Relaxed structures: Sc3GaAl4N8

Biaxial strain was applied to Sc3GaAl4N8 in the (010) plane. Positive strain is tensile. Indices refer to the conventional cell of the ordered crystal (Cm). The atoms and the rest of the lattice relaxed, so that the only stress is the imposed one.

Sc3GaAl4N8 (Cm), relaxed in PBEsol (VASP):
{"group": "Cm", "cell": {"a": 20.951, "b": 3.265, "c": 5.761, "beta": 105.86}, "sites": [["Al", "2a", 0.122, 0, 0.7889], ["Al", "2a", 0.3742, 0.5, 0.5494], ["Al", "2a", 0.3772, 0, 0.039], ["Al", "2a", 0.496, 0, 0.8247], ["Ga", "2a", 0.2525, 0.5, 0.0865], ["N", "2a", 0.0905, 0.5, 0.8942], ["N", "2a", 0.0996, 0, 0.448], ["N", "2a", 0.2177, 0, 0.9074], ["N", "2a", 0.2238, 0.5, 0.3752], ["N", "2a", 0.3505, 0, 0.6898], ["N", "2a", 0.3527, 0.5, 0.1871], ["N", "2a", 0.4676, 0.5, 0.6551], ["N", "2a", 0.4717, 0, 0.1179], ["Sc", "2a", 0.1214, 0.5, 0.271], ["Sc", "2a", 0.247, 0, 0.5887], ["Sc", "2a", 0.4957, 0.5, 0.3373]]}

Sc3GaAl4N8 (Cm), relaxed in r2SCAN (VASP):
{"group": "Cm", "cell": {"a": 21.074, "b": 3.265, "c": 5.761, "beta": 105.74}, "sites": [["Al", "2a", 0.0038, 0.5, 0.1752], ["Al", "2a", 0.1225, 0.5, 0.9613], ["Al", "2a", 0.1251, 0, 0.4494], ["Al", "2a", 0.378, 0.5, 0.2115], ["Ga", "2a", 0.2474, 0, 0.9128], ["N", "2a", 0.029, 0.5, 0.8847], ["N", "2a", 0.0327, 0, 0.3438], ["N", "2a", 0.1472, 0, 0.8133], ["N", "2a", 0.1492, 0.5, 0.3101], ["N", "2a", 0.2762, 0, 0.6249], ["N", "2a", 0.2831, 0.5, 0.0922], ["N", "2a", 0.4006, 0.5, 0.5508], ["N", "2a", 0.41, 0, 0.1077], ["Sc", "2a", 0.0044, 0, 0.6632], ["Sc", "2a", 0.2525, 0.5, 0.4102], ["Sc", "2a", 0.3783, 0, 0.7287]]}

Sc3GaAl4N8 (Cm), -2% biaxial strain in the (010) plane, relaxed in HSE06 (VASP):
{"group": "Cm", "cell": {"a": 20.616, "b": 3.322, "c": 5.639, "beta": 105.78}, "sites": [["Al", "2a", 0.0043, 0.5, 0.1768], ["Al", "2a", 0.1226, 0.5, 0.9612], ["Al", "2a", 0.1261, 0, 0.4493], ["Al", "2a", 0.3781, 0.5, 0.2104], ["Ga", "2a", 0.2475, 0, 0.9145], ["N", "2a", 0.0276, 0.5, 0.8791], ["N", "2a", 0.0322, 0, 0.3391], ["N", "2a", 0.1462, 0, 0.8148], ["N", "2a", 0.1491, 0.5, 0.3129], ["N", "2a", 0.276, 0, 0.6223], ["N", "2a", 0.2818, 0.5, 0.0879], ["N", "2a", 0.4, 0.5, 0.5534], ["N", "2a", 0.4092, 0, 0.1106], ["Sc", "2a", 0.0055, 0, 0.6648], ["Sc", "2a", 0.254, 0.5, 0.4147], ["Sc", "2a", 0.3798, 0, 0.7284]]}

Sc3GaAl4N8 (Cm), -2% biaxial strain in the (010) plane, relaxed in PBEsol (VASP):
{"group": "Cm", "cell": {"a": 20.532, "b": 3.326, "c": 5.644, "beta": 105.85}, "sites": [["Al", "2a", 0.1217, 0, 0.7901], ["Al", "2a", 0.373, 0.5, 0.5497], ["Al", "2a", 0.3772, 0, 0.0396], ["Al", "2a", 0.4953, 0, 0.8223], ["Ga", "2a", 0.2525, 0.5, 0.0846], ["N", "2a", 0.0911, 0.5, 0.8894], ["N", "2a", 0.1005, 0, 0.446], ["N", "2a", 0.2185, 0, 0.9125], ["N", "2a", 0.2242, 0.5, 0.3779], ["N", "2a", 0.3508, 0, 0.6874], ["N", "2a", 0.354, 0.5, 0.1858], ["N", "2a", 0.4679, 0.5, 0.6605], ["N", "2a", 0.4731, 0, 0.1228], ["Sc", "2a", 0.12, 0.5, 0.2705], ["Sc", "2a", 0.2454, 0, 0.5851], ["Sc", "2a", 0.4948, 0.5, 0.3359]]}

Sc3GaAl4N8 (Cm), -2% biaxial strain in the (010) plane, relaxed in r2SCAN (VASP):
{"group": "Cm", "cell": {"a": 20.651, "b": 3.323, "c": 5.648, "beta": 105.76}, "sites": [["Al", "2a", 0.1218, 0, 0.7897], ["Al", "2a", 0.3737, 0.5, 0.5508], ["Al", "2a", 0.3776, 0, 0.0392], ["Al", "2a", 0.4956, 0, 0.8227], ["Ga", "2a", 0.2529, 0.5, 0.0853], ["N", "2a", 0.0905, 0.5, 0.8877], ["N", "2a", 0.1003, 0, 0.4474], ["N", "2a", 0.2177, 0, 0.9127], ["N", "2a", 0.2241, 0.5, 0.3772], ["N", "2a", 0.351, 0, 0.6877], ["N", "2a", 0.3541, 0.5, 0.1857], ["N", "2a", 0.4676, 0.5, 0.6612], ["N", "2a", 0.4724, 0, 0.1201], ["Sc", "2a", 0.1203, 0.5, 0.2705], ["Sc", "2a", 0.2458, 0, 0.5861], ["Sc", "2a", 0.4947, 0.5, 0.3358]]}

Sc3GaAl4N8 (Cm), -1% biaxial strain in the (010) plane, relaxed in HSE06 (VASP):
{"group": "Cm", "cell": {"a": 20.826, "b": 3.292, "c": 5.696, "beta": 105.78}, "sites": [["Al", "2a", 0.122, 0, 0.789], ["Al", "2a", 0.3744, 0.5, 0.5505], ["Al", "2a", 0.3774, 0, 0.0386], ["Al", "2a", 0.4959, 0, 0.8244], ["Ga", "2a", 0.2525, 0.5, 0.0864], ["N", "2a", 0.0906, 0.5, 0.8918], ["N", "2a", 0.0996, 0, 0.4477], ["N", "2a", 0.2177, 0, 0.9095], ["N", "2a", 0.2238, 0.5, 0.3763], ["N", "2a", 0.3508, 0, 0.6883], ["N", "2a", 0.3531, 0.5, 0.1858], ["N", "2a", 0.4677, 0.5, 0.6582], ["N", "2a", 0.4717, 0, 0.1185], ["Sc", "2a", 0.121, 0.5, 0.2718], ["Sc", "2a", 0.2468, 0, 0.5873], ["Sc", "2a", 0.495, 0.5, 0.336]]}

Sc3GaAl4N8 (Cm), -1% biaxial strain in the (010) plane, relaxed in PBEsol (VASP):
{"group": "Cm", "cell": {"a": 20.741, "b": 3.294, "c": 5.701, "beta": 105.85}, "sites": [["Al", "2a", 0.1219, 0, 0.7894], ["Al", "2a", 0.3736, 0.5, 0.5495], ["Al", "2a", 0.3772, 0, 0.0393], ["Al", "2a", 0.4957, 0, 0.8236], ["Ga", "2a", 0.2525, 0.5, 0.0856], ["N", "2a", 0.0908, 0.5, 0.8919], ["N", "2a", 0.1001, 0, 0.447], ["N", "2a", 0.218, 0, 0.9099], ["N", "2a", 0.224, 0.5, 0.3764], ["N", "2a", 0.3506, 0, 0.6887], ["N", "2a", 0.3533, 0.5, 0.1865], ["N", "2a", 0.4677, 0.5, 0.6577], ["N", "2a", 0.4724, 0, 0.1202], ["Sc", "2a", 0.1207, 0.5, 0.2707], ["Sc", "2a", 0.2462, 0, 0.587], ["Sc", "2a", 0.4953, 0.5, 0.3367]]}

Sc3GaAl4N8 (Cm), -1% biaxial strain in the (010) plane, relaxed in r2SCAN (VASP):
{"group": "Cm", "cell": {"a": 20.862, "b": 3.292, "c": 5.706, "beta": 105.76}, "sites": [["Al", "2a", 0.1219, 0, 0.789], ["Al", "2a", 0.3743, 0.5, 0.5505], ["Al", "2a", 0.3775, 0, 0.0389], ["Al", "2a", 0.4959, 0, 0.8238], ["Ga", "2a", 0.2526, 0.5, 0.0864], ["N", "2a", 0.0903, 0.5, 0.8902], ["N", "2a", 0.0998, 0, 0.4484], ["N", "2a", 0.2173, 0, 0.9101], ["N", "2a", 0.224, 0.5, 0.3762], ["N", "2a", 0.3509, 0, 0.6889], ["N", "2a", 0.3534, 0.5, 0.1862], ["N", "2a", 0.4675, 0.5, 0.6584], ["N", "2a", 0.4717, 0, 0.1174], ["Sc", "2a", 0.121, 0.5, 0.2709], ["Sc", "2a", 0.2467, 0, 0.5883], ["Sc", "2a", 0.4952, 0.5, 0.3363]]}

Sc3GaAl4N8 (Cm), +1% biaxial strain in the (010) plane, relaxed in HSE06 (VASP):
{"group": "Cm", "cell": {"a": 21.247, "b": 3.24, "c": 5.811, "beta": 105.78}, "sites": [["Al", "2a", 0.1221, 0, 0.788], ["Al", "2a", 0.3754, 0.5, 0.5507], ["Al", "2a", 0.3774, 0, 0.0383], ["Al", "2a", 0.4964, 0, 0.8263], ["Ga", "2a", 0.2523, 0.5, 0.0876], ["N", "2a", 0.0901, 0.5, 0.896], ["N", "2a", 0.0988, 0, 0.4494], ["N", "2a", 0.217, 0, 0.9047], ["N", "2a", 0.2235, 0.5, 0.3741], ["N", "2a", 0.3507, 0, 0.6903], ["N", "2a", 0.3521, 0.5, 0.1865], ["N", "2a", 0.4674, 0.5, 0.6538], ["N", "2a", 0.4706, 0, 0.1146], ["Sc", "2a", 0.1222, 0.5, 0.2727], ["Sc", "2a", 0.2482, 0, 0.59], ["Sc", "2a", 0.4958, 0.5, 0.3371]]}

Sc3GaAl4N8 (Cm), +1% biaxial strain in the (010) plane, relaxed in PBEsol (VASP):
{"group": "Cm", "cell": {"a": 21.16, "b": 3.239, "c": 5.817, "beta": 105.85}, "sites": [["Al", "2a", 0.1221, 0, 0.7885], ["Al", "2a", 0.3747, 0.5, 0.5494], ["Al", "2a", 0.3772, 0, 0.0388], ["Al", "2a", 0.4962, 0, 0.8257], ["Ga", "2a", 0.2524, 0.5, 0.0871], ["N", "2a", 0.0903, 0.5, 0.8962], ["N", "2a", 0.0993, 0, 0.4488], ["N", "2a", 0.2173, 0, 0.905], ["N", "2a", 0.2237, 0.5, 0.3741], ["N", "2a", 0.3504, 0, 0.6907], ["N", "2a", 0.3521, 0.5, 0.1874], ["N", "2a", 0.4674, 0.5, 0.653], ["N", "2a", 0.4711, 0, 0.1159], ["Sc", "2a", 0.122, 0.5, 0.2715], ["Sc", "2a", 0.2477, 0, 0.59], ["Sc", "2a", 0.496, 0.5, 0.3377]]}

Sc3GaAl4N8 (Cm), +1% biaxial strain in the (010) plane, relaxed in r2SCAN (VASP):
{"group": "Cm", "cell": {"a": 21.283, "b": 3.241, "c": 5.821, "beta": 105.76}, "sites": [["Al", "2a", 0.0036, 0.5, 0.1742], ["Al", "2a", 0.1225, 0.5, 0.9615], ["Al", "2a", 0.1246, 0, 0.449], ["Al", "2a", 0.3779, 0.5, 0.2118], ["Ga", "2a", 0.2474, 0, 0.9123], ["N", "2a", 0.0295, 0.5, 0.8865], ["N", "2a", 0.0328, 0, 0.3458], ["N", "2a", 0.1477, 0, 0.813], ["N", "2a", 0.1492, 0.5, 0.3092], ["N", "2a", 0.2764, 0, 0.6262], ["N", "2a", 0.2834, 0.5, 0.0947], ["N", "2a", 0.4009, 0.5, 0.5499], ["N", "2a", 0.4102, 0, 0.1056], ["Sc", "2a", 0.0041, 0, 0.6627], ["Sc", "2a", 0.2519, 0.5, 0.4092], ["Sc", "2a", 0.3778, 0, 0.7283]]}

Sc3GaAl4N8 (Cm), +2% biaxial strain in the (010) plane, relaxed in HSE06 (VASP):
{"group": "Cm", "cell": {"a": 21.457, "b": 3.218, "c": 5.869, "beta": 105.78}, "sites": [["Al", "2a", 0.1222, 0, 0.7877], ["Al", "2a", 0.3759, 0.5, 0.5512], ["Al", "2a", 0.3775, 0, 0.0382], ["Al", "2a", 0.4966, 0, 0.8271], ["Ga", "2a", 0.2521, 0.5, 0.088], ["N", "2a", 0.0899, 0.5, 0.8978], ["N", "2a", 0.0985, 0, 0.4501], ["N", "2a", 0.2167, 0, 0.9025], ["N", "2a", 0.2234, 0.5, 0.3732], ["N", "2a", 0.3506, 0, 0.6909], ["N", "2a", 0.3516, 0.5, 0.1865], ["N", "2a", 0.4673, 0.5, 0.6521], ["N", "2a", 0.4701, 0, 0.1132], ["Sc", "2a", 0.1227, 0.5, 0.2732], ["Sc", "2a", 0.2488, 0, 0.591], ["Sc", "2a", 0.4961, 0.5, 0.3374]]}

Sc3GaAl4N8 (Cm), +2% biaxial strain in the (010) plane, relaxed in PBEsol (VASP):
{"group": "Cm", "cell": {"a": 21.37, "b": 3.216, "c": 5.874, "beta": 105.85}, "sites": [["Al", "2a", 0.0035, 0.5, 0.1734], ["Al", "2a", 0.1228, 0.5, 0.9614], ["Al", "2a", 0.1248, 0, 0.4503], ["Al", "2a", 0.3778, 0.5, 0.2118], ["Ga", "2a", 0.2477, 0, 0.9124], ["N", "2a", 0.0294, 0.5, 0.8857], ["N", "2a", 0.0327, 0, 0.3489], ["N", "2a", 0.1484, 0, 0.8124], ["N", "2a", 0.1497, 0.5, 0.3086], ["N", "2a", 0.2765, 0, 0.6268], ["N", "2a", 0.283, 0.5, 0.0972], ["N", "2a", 0.4011, 0.5, 0.5505], ["N", "2a", 0.4099, 0, 0.1018], ["Sc", "2a", 0.0037, 0, 0.6619], ["Sc", "2a", 0.2517, 0.5, 0.409], ["Sc", "2a", 0.3775, 0, 0.7279]]}

Sc3GaAl4N8 (Cm), +2% biaxial strain in the (010) plane, relaxed in r2SCAN (VASP):
{"group": "Cm", "cell": {"a": 21.494, "b": 3.219, "c": 5.879, "beta": 105.76}, "sites": [["Al", "2a", 0.0034, 0.5, 0.1734], ["Al", "2a", 0.1225, 0.5, 0.9621], ["Al", "2a", 0.1242, 0, 0.449], ["Al", "2a", 0.3779, 0.5, 0.2118], ["Ga", "2a", 0.2475, 0, 0.9116], ["N", "2a", 0.03, 0.5, 0.8881], ["N", "2a", 0.0329, 0, 0.3476], ["N", "2a", 0.1481, 0, 0.8133], ["N", "2a", 0.1493, 0.5, 0.309], ["N", "2a", 0.2765, 0, 0.6269], ["N", "2a", 0.2836, 0.5, 0.0966], ["N", "2a", 0.4013, 0.5, 0.5489], ["N", "2a", 0.4103, 0, 0.1035], ["Sc", "2a", 0.0039, 0, 0.6625], ["Sc", "2a", 0.2513, 0.5, 0.4081], ["Sc", "2a", 0.3773, 0, 0.7274]]}

Sc3GaAl4N8 (Cm), +2% biaxial strain in the (010) plane, other dimensions held, relaxed in HSE06 (VASP):
{"group": "Cm", "cell": {"a": 21.457, "b": 3.264, "c": 5.869, "beta": 105.78}, "sites": [["Al", "2a", 0.1221, 0, 0.7881], ["Al", "2a", 0.3759, 0.5, 0.5517], ["Al", "2a", 0.3774, 0, 0.0382], ["Al", "2a", 0.4966, 0, 0.8269], ["Ga", "2a", 0.2519, 0.5, 0.0874], ["N", "2a", 0.0902, 0.5, 0.8976], ["N", "2a", 0.0984, 0, 0.4494], ["N", "2a", 0.217, 0, 0.9031], ["N", "2a", 0.2233, 0.5, 0.3741], ["N", "2a", 0.3508, 0, 0.69], ["N", "2a", 0.3518, 0.5, 0.1857], ["N", "2a", 0.4676, 0.5, 0.6534], ["N", "2a", 0.4703, 0, 0.1144], ["Sc", "2a", 0.1223, 0.5, 0.2744], ["Sc", "2a", 0.2486, 0, 0.5894], ["Sc", "2a", 0.4957, 0.5, 0.3363]]}

Sc3GaAl4N8 (Cm), +2% biaxial strain in the (010) plane, other dimensions held, relaxed in PBEsol (VASP):
{"group": "Cm", "cell": {"a": 21.37, "b": 3.265, "c": 5.874, "beta": 105.85}, "sites": [["Al", "2a", 0.1221, 0, 0.7886], ["Al", "2a", 0.3752, 0.5, 0.5503], ["Al", "2a", 0.3772, 0, 0.0386], ["Al", "2a", 0.4965, 0, 0.8263], ["Ga", "2a", 0.252, 0.5, 0.0871], ["N", "2a", 0.0904, 0.5, 0.898], ["N", "2a", 0.0988, 0, 0.4488], ["N", "2a", 0.2173, 0, 0.9034], ["N", "2a", 0.2234, 0.5, 0.3742], ["N", "2a", 0.3505, 0, 0.6903], ["N", "2a", 0.3518, 0.5, 0.1867], ["N", "2a", 0.4676, 0.5, 0.6526], ["N", "2a", 0.4708, 0, 0.1156], ["Sc", "2a", 0.1221, 0.5, 0.2733], ["Sc", "2a", 0.2481, 0, 0.5893], ["Sc", "2a", 0.496, 0.5, 0.3368]]}

Sc3GaAl4N8 (Cm), +2% biaxial strain in the (010) plane, other dimensions held, relaxed in r2SCAN (VASP):
{"group": "Cm", "cell": {"a": 21.494, "b": 3.265, "c": 5.879, "beta": 105.76}, "sites": [["Al", "2a", 0.0034, 0.5, 0.1736], ["Al", "2a", 0.1225, 0.5, 0.9622], ["Al", "2a", 0.1241, 0, 0.4485], ["Al", "2a", 0.3779, 0.5, 0.2114], ["Ga", "2a", 0.2477, 0, 0.9121], ["N", "2a", 0.0298, 0.5, 0.887], ["N", "2a", 0.0326, 0, 0.3462], ["N", "2a", 0.1479, 0, 0.8141], ["N", "2a", 0.1492, 0.5, 0.31], ["N", "2a", 0.2766, 0, 0.6261], ["N", "2a", 0.2834, 0.5, 0.0961], ["N", "2a", 0.4014, 0.5, 0.5496], ["N", "2a", 0.4101, 0, 0.1036], ["Sc", "2a", 0.0043, 0, 0.6637], ["Sc", "2a", 0.2515, 0.5, 0.4098], ["Sc", "2a", 0.3777, 0, 0.7262]]}
